La3AsS3 (P21/m)

La3AsS3 was derived from Bi3AsS3 (P21/m) by replacing Bi by La.

How was it computed?
Structure relaxed by PBEsol in our DFT code. Relaxed separately: the hybrid HSE06 (our DFT code), the machine-learned potential PET-MAD-S 1.6 and r2SCAN (our DFT code).

Computing times, on virtual CPUs of a shared AMD EPYC server
Method | k-points | One run
PBEsol (our DFT code) | 4×8×3 | 2 min on 1 CPU
r2SCAN (our DFT code) | 4×8×3 | 52 s on 2 CPUs
HSE06 (our DFT code) | 4×8×3 | 96 s on 8 CPUs
HSE06 (VASP) | 2×4×2 | not given
PET-MAD-S 1.6 | n/a | under 1 s on 1 CPU
One run is the wall time to compute the 14-atom cell from scratch, at fixed geometry with those k-points, plus any analysis of its bands, orbitals and charges, which differs between methods.

The formation energy's elemental references include the S8 molecule.

What does the calculation predict?
Property | PBEsol | HSE06 | PET-MAD-S 1.6 | r2SCAN
Band gap (eV) | 0.16 | 0.81 | n/a | 0.61
Formation energy (eV/atom) | −1.967 | −2.206 | −2.295 | −2.281
Volume per atom (Å³) | 27.96 | 28.97 | 28.98 | 29.19
Bulk modulus (GPa) | 64 | n/a | 59 | 63
Harmonic-mean electron mass (m_e) | n/a | 0.305 | n/a | 0.345
Harmonic-mean hole mass (m_e) | n/a | 0.69 | n/a | n/a

The PBEsol gap is so narrow that the bands may be crossed or inverted.

What is known of its stability?
At 0 K, PBEsol finds no imaginary vibration at the zone centre.

Where are the atoms?
data_La3AsS3
_symmetry_space_group_name_H-M 'P21/m'
_symmetry_Int_Tables_number 11
_cell_length_a 8.047
_cell_length_b 4.301
_cell_length_c 11.514
_cell_angle_alpha 90
_cell_angle_beta 100.77
_cell_angle_gamma 90
loop_
_atom_site_label
_atom_site_fract_x
_atom_site_fract_y
_atom_site_fract_z
S1 0.0493 0.75 0.1127
S2 0.8457 0.25 0.3866
S3 0.5179 0.75 0.119
As1 0.3377 0.25 0.362
La1 0.0791 0.75 0.3513
La2 0.4067 0.25 0.6379
La3 0.27 0.25 0.0638